Computed properties of Ba3Sr3GaBiO2 (P-4m2)

This crystal was built from Ba6GaBiO2 (P4/mmm; itself made from Ca3PbO by substitution) by replacing 50% of the Ba by Sr in an ordered pattern.

How was it computed?
Structure relaxed by r2SCAN in our DFT code. Relaxed separately: PBE (our DFT code) and the machine-learned potential SevenNet-l3i5.

Computing times, on virtual CPUs of a shared Intel Xeon (Granite Rapids) server
Method | k-points | One run
r2SCAN (our DFT code) | 6×6×3 | 79 s on 1 CPU
r2SCAN (VASP) | 6×6×3 | not given
PBE (our DFT code) | 6×6×3 | 34 s on 1 CPU
r2SCAN+rVV10 (our DFT code) | 6×6×3 | 1.8 min on 1 CPU
SevenNet-l3i5 | n/a | under 1 s on 1 CPU
One run is the wall time to compute the 10-atom cell from scratch, at fixed geometry with those k-points, plus any analysis of its bands, orbitals and charges, which differs between methods.

The density of states is a broadened average over interpolated bands, and can be 20% or more from the value at the Fermi level itself.

Where are the atoms?
The crystal is tetragonal (P-4m2). Its primitive cell in JSON:
{"lattice_angstrom": [[5.2827, 0.0, 0.0], [0.0, 5.2827, 0.0], [0.0, 0.0, 10.59]], "species": ["O", "O", "Ga", "Sr", "Sr", "Sr", "Ba", "Ba", "Ba", "Bi"], "fractional": [[0.5, 0.5, 0.2654], [0.5, 0.5, 0.7346], [0.0, 0.0, 0.0], [0.0, 0.5, 0.2511], [0.5, 0.5, 0.5], [0.5, 0.0, 0.7489], [0.5, 0.5, 0.0], [0.5, 0.0, 0.2273], [0.0, 0.5, 0.7727], [0.0, 0.0, 0.5]]}

What does the calculation predict?
Method | Formation energy (eV/atom) | Volume per atom (Å³) | Bulk modulus (GPa) | Density of states within 0.4 eV of E_F (states/eV per atom)
r2SCAN | −1.542 | 29.55 | n/a | 0.23
PBE | −1.359 | 30.15 | n/a | 0.33
SevenNet-l3i5 | −1.389 | 31.37 | 29 | n/a

It has no band gap in r2SCAN, and the states at the Fermi level are mainly Sr d, Ba d and Ga p.

What is known of its stability?
At 0 K, SevenNet-l3i5 finds a vibration that is very soft or unstable.